Trigonal CsCd4P3 from first principles

CsCd4P3 was modelled from KCd4P3 (R-3m) by replacing K by Cs.

Method
Structure relaxed by PBEsol in a DFT program. Also run on that structure: the hybrid PBE0. Relaxed separately: the machine-learned potential PET-OMat-S and r2SCAN.

Computing times, on virtual CPUs of a shared Intel Xeon (Granite Rapids) server
Method | k-points | Work | Runs | Total CPU time
PBEsol | 6×6×6 | 5 cells of 8 atoms, relaxed, some with phonons and elastic constants | 100 | 50 min
r2SCAN | 6×6×6 | 2 cells of 8 atoms, relaxed, some with phonons and elastic constants | 48 | 47 min
PBE0 | 4×4×4 | 5 cells of 8 atoms, fixed geometry | 5 | 32 min
PET-OMat-S | n/a | 5 cells of 8 atoms, relaxed, some with phonons and elastic constants | 165 | 1 min
This crystal was computed as one of a series. A total includes any relaxation, mostly from another method's geometry, and further runs for band edges, spin states, other properties or references, whose cells and meshes can differ.

The formation energy's elemental references include orthorhombic P.

Structure
The crystal is trigonal (R-3m). Its primitive cell in JSON:
{"lattice_angstrom": [[-4.3446, 0.0, 0.0], [2.1723, -3.7625, 0.0], [2.1723, 1.2542, 12.3721]], "species": ["P", "P", "P", "Cs", "Cd", "Cd", "Cd", "Cd"], "fractional": [[0.5298, 0.7649, 0.2948], [0.4702, 0.2351, 0.7052], [0.0, 0.0, 0.0], [0.0, 0.5, 0.5], [0.8315, 0.9158, 0.7473], [0.1685, 0.0842, 0.2527], [0.3919, 0.696, 0.0879], [0.6081, 0.304, 0.9121]]}

Properties
Band gap (eV): PBEsol gives 0.00, PBE0 gives 1.23, r2SCAN gives 0.32
Formation energy (eV/atom): PBEsol gives −0.187, PET-OMat-S gives −0.191, r2SCAN gives −0.298
Volume per atom (Å³): PBEsol gives 25.28, PET-OMat-S gives 27.00, r2SCAN gives 26.32
Bulk modulus (GPa): PBEsol gives 45, PET-OMat-S gives 36, r2SCAN gives 44
Harmonic-mean electron mass (m_e): r2SCAN gives 0.080
Harmonic-mean hole mass (m_e): r2SCAN gives 0.15

It has no band gap in PBEsol.

Stability
At 0 K, PBEsol finds no imaginary vibration at the zone centre, though PET-OMat-S finds a vibration that is very soft or unstable.